Computed properties of Sn2Ge2SeTe3 (I4/mmm)

The starting structure is that of GeTe (Fm-3m), with 1/2 of the Ge replaced by Sn and 1/4 of the Te replaced by Se in one ordered arrangement.

How was it computed?
r2SCAN: meta-GGA DFT (VASP), gave the structure
PBEsol: plane-wave DFT (VASP), relaxed for itself
PET-OMAD-S: machine-learned potential, relaxed for itself

Computing times, on virtual CPUs of a shared Intel Xeon server
Method | k-points | One run
r2SCAN (VASP) | 8×8×8 | not given
r2SCAN (GPAW) | 8×8×8 | 11 min on 8 CPUs
PBEsol (VASP) | 8×8×8 | not given
TM (VASP) | 8×8×8 | not given
HSE06 (VASP) | 5×5×5 | not given
PET-OMAD-S | n/a | under 1 s on 1 CPU
One run is the wall time to compute the 8-atom cell from scratch, at fixed geometry with those k-points, plus any analysis of its bands, orbitals and charges, which differs between methods.

A machine-learned potential finds that this structure, once disturbed, distorts and gains at least 30 meV per atom.

What does the calculation predict?
Formation energy (eV/atom): r2SCAN gives −0.124, PBEsol gives −0.183, PET-OMAD-S gives −0.195
Volume per atom (Å³): r2SCAN gives 28.34, PBEsol gives 27.39, PET-OMAD-S gives 27.32
Bulk modulus (GPa): PET-OMAD-S gives 50

It has no band gap in r2SCAN.

What is known of its stability?
At 0 K, PET-OMAD-S finds it unstable, with imaginary vibration at the zone centre (down to 92i cm⁻¹).

Where are the atoms?
data_Sn2Ge2SeTe3
_symmetry_space_group_name_H-M 'I4/mmm'
_symmetry_Int_Tables_number 139
_cell_length_a 6.088
_cell_length_b 6.088
_cell_length_c 12.235
_cell_angle_alpha 90
_cell_angle_beta 90
_cell_angle_gamma 90
loop_
_atom_site_label
_atom_site_fract_x
_atom_site_fract_y
_atom_site_fract_z
Ge1 0 0 0.2412
Se1 0 0 0
Sn1 0 0.5 0
Te1 0 0.5 0.25
Te2 0 0 0.5

Sn has 2 Se at 3.04 and 4 Te at 3.04 to 3.06 Å; Ge has 1 Se at 2.95 and 5 Te at 3.05 to 3.17 Å.